Relaxed structures: WMo5C6

A uniaxial stress strained WMo5C6 along [001]. Positive strain is tensile. Indices refer to the conventional cell of the ordered crystal (Amm2). On the hexagonal axes of the simpler crystal in which Mo and W aren't told apart, [001] is of the type <10-10>. The atoms and the rest of the lattice relaxed, so that the only stress is the imposed one.

WMo5C6 (Amm2), relaxed in TPSS (VASP):
{"group": "Amm2", "cell": {"a": 5.672, "b": 2.915, "c": 15.117}, "sites": [["C", "4c", 0.2496, 0, 0.8888], ["C", "4c", 0.2499, 0, 0.5558], ["C", "4c", 0.2508, 0, 0.2219], ["Mo", "2a", 0, 0, 0], ["Mo", "2a", 0, 0, 0.3333], ["Mo", "2a", 0, 0, 0.6668], ["Mo", "2b", 0.5, 0, 0.3338], ["Mo", "2b", 0.5, 0, 0.9999], ["W", "2b", 0.5, 0, 0.6664]]}

WMo5C6 (Amm2), -0.5% uniaxial strain along [001], relaxed in PBEsol (VASP):
{"group": "Amm2", "cell": {"a": 5.625, "b": 2.903, "c": 14.954}, "sites": [["C", "4c", 0.2496, 0, 0.8887], ["C", "4c", 0.2496, 0, 0.5555], ["C", "4c", 0.25, 0, 0.2221], ["Mo", "2a", 0, 0, 0], ["Mo", "2a", 0, 0, 0.3335], ["Mo", "2a", 0, 0, 0.6669], ["Mo", "2b", 0.5, 0, 0.334], ["Mo", "2b", 0.5, 0, 0.9999], ["W", "2b", 0.5, 0, 0.6665]]}

WMo5C6 (Amm2), -0.5% uniaxial strain along [001], relaxed in TPSS (VASP):
{"group": "Amm2", "cell": {"a": 5.675, "b": 2.92, "c": 15.041}, "sites": [["C", "4c", 0.2496, 0, 0.8887], ["C", "4c", 0.2499, 0, 0.5557], ["C", "4c", 0.2507, 0, 0.2218], ["Mo", "2a", 0, 0, 0.0001], ["Mo", "2a", 0, 0, 0.3334], ["Mo", "2a", 0, 0, 0.6669], ["Mo", "2b", 0.5, 0, 0], ["Mo", "2b", 0.5, 0, 0.3339], ["W", "2b", 0.5, 0, 0.6665]]}

WMo5C6 (Amm2), -1% uniaxial strain along [001], relaxed in PBEsol (VASP):
{"group": "Amm2", "cell": {"a": 5.629, "b": 2.908, "c": 14.879}, "sites": [["C", "4c", 0.2496, 0, 0.8886], ["C", "4c", 0.2496, 0, 0.5554], ["C", "4c", 0.25, 0, 0.222], ["Mo", "2a", 0, 0, 0.0001], ["Mo", "2a", 0, 0, 0.3335], ["Mo", "2a", 0, 0, 0.667], ["Mo", "2b", 0.5, 0, 0.3341], ["Mo", "2b", 0.5, 0, 0], ["W", "2b", 0.5, 0, 0.6666]]}

WMo5C6 (Amm2), -1% uniaxial strain along [001], relaxed in TPSS (VASP):
{"group": "Amm2", "cell": {"a": 5.678, "b": 2.925, "c": 14.965}, "sites": [["C", "4c", 0.2496, 0, 0.8886], ["C", "4c", 0.2499, 0, 0.5556], ["C", "4c", 0.2507, 0, 0.2218], ["Mo", "2a", 0, 0, 0.0002], ["Mo", "2a", 0, 0, 0.3335], ["Mo", "2a", 0, 0, 0.667], ["Mo", "2b", 0.5, 0, 0.0001], ["Mo", "2b", 0.5, 0, 0.334], ["W", "2b", 0.5, 0, 0.6667]]}

WMo5C6 (Amm2), -1.5% uniaxial strain along [001], relaxed in PBEsol (VASP):
{"group": "Amm2", "cell": {"a": 5.632, "b": 2.912, "c": 14.804}, "sites": [["C", "4c", 0.2496, 0, 0.8885], ["C", "4c", 0.2496, 0, 0.5553], ["C", "4c", 0.25, 0, 0.2219], ["Mo", "2a", 0, 0, 0.0002], ["Mo", "2a", 0, 0, 0.3336], ["Mo", "2a", 0, 0, 0.6671], ["Mo", "2b", 0.5, 0, 0], ["Mo", "2b", 0.5, 0, 0.3342], ["W", "2b", 0.5, 0, 0.6668]]}

WMo5C6 (Amm2), -1.5% uniaxial strain along [001], relaxed in TPSS (VASP):
{"group": "Amm2", "cell": {"a": 5.682, "b": 2.93, "c": 14.89}, "sites": [["C", "4c", 0.2496, 0, 0.8885], ["C", "4c", 0.2499, 0, 0.5555], ["C", "4c", 0.2507, 0, 0.2217], ["Mo", "2a", 0, 0, 0.0003], ["Mo", "2a", 0, 0, 0.3336], ["Mo", "2a", 0, 0, 0.6671], ["Mo", "2b", 0.5, 0, 0.0002], ["Mo", "2b", 0.5, 0, 0.3341], ["W", "2b", 0.5, 0, 0.6668]]}

WMo5C6 (Amm2), -1.5% uniaxial strain along [001], other dimensions held, relaxed in PBEsol (VASP):
{"group": "Amm2", "cell": {"a": 5.621, "b": 2.898, "c": 14.804}, "sites": [["C", "4c", 0.2496, 0, 0.4447], ["C", "4c", 0.2496, 0, 0.1114], ["C", "4c", 0.25, 0, 0.778], ["Mo", "2a", 0, 0, 0.333], ["Mo", "2a", 0, 0, 0.6664], ["Mo", "2a", 0, 0, 0.9998], ["Mo", "2b", 0.5, 0, 0], ["Mo", "2b", 0.5, 0, 0.6659], ["W", "2b", 0.5, 0, 0.3333]]}

WMo5C6 (Amm2), -1.5% uniaxial strain along [001], other dimensions held, relaxed in TPSS (VASP):
{"group": "Amm2", "cell": {"a": 5.672, "b": 2.915, "c": 14.89}, "sites": [["C", "4c", 0.2496, 0, 0.8885], ["C", "4c", 0.2499, 0, 0.5555], ["C", "4c", 0.2506, 0, 0.2218], ["Mo", "2a", 0, 0, 0.0003], ["Mo", "2a", 0, 0, 0.3335], ["Mo", "2a", 0, 0, 0.6671], ["Mo", "2b", 0.5, 0, 0.0001], ["Mo", "2b", 0.5, 0, 0.334], ["W", "2b", 0.5, 0, 0.6667]]}
